Relaxed structures: C7H5N

In C7H5N, every H atom was replaced by F or Cl. Each began in the structure of C7H5N, and the atoms and the lattice relaxed within its symmetry.

C7H5N (Pc), relaxed in HSE06+D3 (VASP):
{"group": "Pc", "cell": {"a": 3.879, "b": 5.917, "c": 12.07, "beta": 96.88}, "sites": [["C", "2a", 0.0965, 0.0109, 0.6953], ["C", "2a", 0.1564, 0.2809, 0.5514], ["C", "2a", 0.2151, 0.2216, 0.6643], ["C", "2a", 0.3911, 0.3744, 0.7423], ["C", "2a", 0.5451, 0.4912, 0.3048], ["C", "2a", 0.8832, 0.053, 0.0042], ["C", "2a", 0.9291, 0.1278, 0.1137], ["H", "2a", 0.1331, 0.0428, 0.2818], ["H", "2a", 0.2455, 0.4433, 0.5241], ["H", "2a", 0.6891, 0.3698, 0.358], ["H", "2a", 0.7512, 0.1574, 0.9383], ["H", "2a", 0.8319, 0.2913, 0.1355], ["N", "2a", 0.9942, 0.1483, 0.4733]]}

C7F5N (Pc), relaxed in HSE06+D3 (VASP):
{"group": "Pc", "cell": {"a": 3.792, "b": 6.523, "c": 13.985, "beta": 94.5}, "sites": [["C", "2a", 0.0843, 0.0167, 0.6825], ["C", "2a", 0.1774, 0.2555, 0.5617], ["C", "2a", 0.2075, 0.211, 0.6597], ["C", "2a", 0.3524, 0.3479, 0.7304], ["C", "2a", 0.4813, 0.4639, 0.7893], ["C", "2a", 0.9349, 0.0472, 0.018], ["C", "2a", 0.944, 0.115, 0.1118], ["F", "2a", 0.0988, 0.0442, 0.273], ["F", "2a", 0.2902, 0.437, 0.5333], ["F", "2a", 0.6231, 0.4111, 0.3505], ["F", "2a", 0.8006, 0.1691, 0.9484], ["F", "2a", 0.8179, 0.2974, 0.1347], ["N", "2a", 0.0493, 0.133, 0.4938]]}

C7F5N (Pc), relaxed in rVV10 (our DFT code):
{"group": "Pc", "cell": {"a": 3.629, "b": 6.531, "c": 13.801, "beta": 93.4}, "sites": [["C", "2a", 0.0871, 0.0133, 0.6836], ["C", "2a", 0.1741, 0.257, 0.5603], ["C", "2a", 0.2094, 0.2112, 0.6604], ["C", "2a", 0.3562, 0.3486, 0.7319], ["C", "2a", 0.4914, 0.4666, 0.7912], ["C", "2a", 0.9273, 0.0494, 0.0162], ["C", "2a", 0.9419, 0.1191, 0.1118], ["F", "2a", 0.1072, 0.0502, 0.2761], ["F", "2a", 0.2876, 0.4427, 0.531], ["F", "2a", 0.6392, 0.4059, 0.3524], ["F", "2a", 0.7856, 0.1729, 0.9452], ["F", "2a", 0.8133, 0.3049, 0.1358], ["N", "2a", 0.0416, 0.1338, 0.4911]]}

C7F5N (Pc), relaxed in r2SCAN+D3(BJ) (our DFT code):
{"group": "Pc", "cell": {"a": 3.641, "b": 6.501, "c": 13.904, "beta": 93.44}, "sites": [["C", "2a", 0.0816, 0.015, 0.6829], ["C", "2a", 0.1782, 0.2568, 0.5613], ["C", "2a", 0.2073, 0.2115, 0.66], ["C", "2a", 0.3533, 0.3483, 0.7309], ["C", "2a", 0.4881, 0.4641, 0.7901], ["C", "2a", 0.9328, 0.0485, 0.0174], ["C", "2a", 0.9408, 0.1175, 0.1118], ["F", "2a", 0.0938, 0.0471, 0.2734], ["F", "2a", 0.2931, 0.4397, 0.5329], ["F", "2a", 0.6339, 0.4116, 0.3509], ["F", "2a", 0.7975, 0.171, 0.9477], ["F", "2a", 0.8123, 0.3011, 0.1348], ["N", "2a", 0.0491, 0.1338, 0.4928]]}

C7Cl5N (Pc), relaxed in rVV10 (our DFT code):
{"group": "Pc", "cell": {"a": 3.743, "b": 7.709, "c": 16.292, "beta": 99.93}, "sites": [["C", "2a", 0.0817, 0.1428, 0.6774], ["C", "2a", 0.173, 0.3262, 0.5639], ["C", "2a", 0.2087, 0.3038, 0.6513], ["C", "2a", 0.3639, 0.4291, 0.7101], ["C", "2a", 0.502, 0.4762, 0.2666], ["C", "2a", 0.9215, 0.058, 0.534], ["C", "2a", 0.9372, 0.017, 0.6186], ["Cl", "2a", 0.103, 0.1023, 0.7819], ["Cl", "2a", 0.3162, 0.4805, 0.0255], ["Cl", "2a", 0.6905, 0.3529, 0.3433], ["Cl", "2a", 0.7427, 0.0901, 0.9573], ["Cl", "2a", 0.7855, 0.1793, 0.1492], ["N", "2a", 0.0357, 0.2082, 0.508]]}

C7Cl5N (Pc), relaxed in r2SCAN+D3(BJ) (our DFT code):
{"group": "Pc", "cell": {"a": 3.767, "b": 7.768, "c": 16.392, "beta": 100.18}, "sites": [["C", "2a", 0.081, 0.1444, 0.6769], ["C", "2a", 0.176, 0.3255, 0.5653], ["C", "2a", 0.2085, 0.3031, 0.6517], ["C", "2a", 0.3613, 0.4266, 0.71], ["C", "2a", 0.4964, 0.4784, 0.2653], ["C", "2a", 0.925, 0.0621, 0.5349], ["C", "2a", 0.9377, 0.0208, 0.6183], ["Cl", "2a", 0.1003, 0.104, 0.7797], ["Cl", "2a", 0.3203, 0.4846, 0.0283], ["Cl", "2a", 0.6798, 0.355, 0.3403], ["Cl", "2a", 0.7485, 0.0824, 0.9588], ["Cl", "2a", 0.7865, 0.1721, 0.1477], ["N", "2a", 0.0406, 0.2099, 0.5097]]}
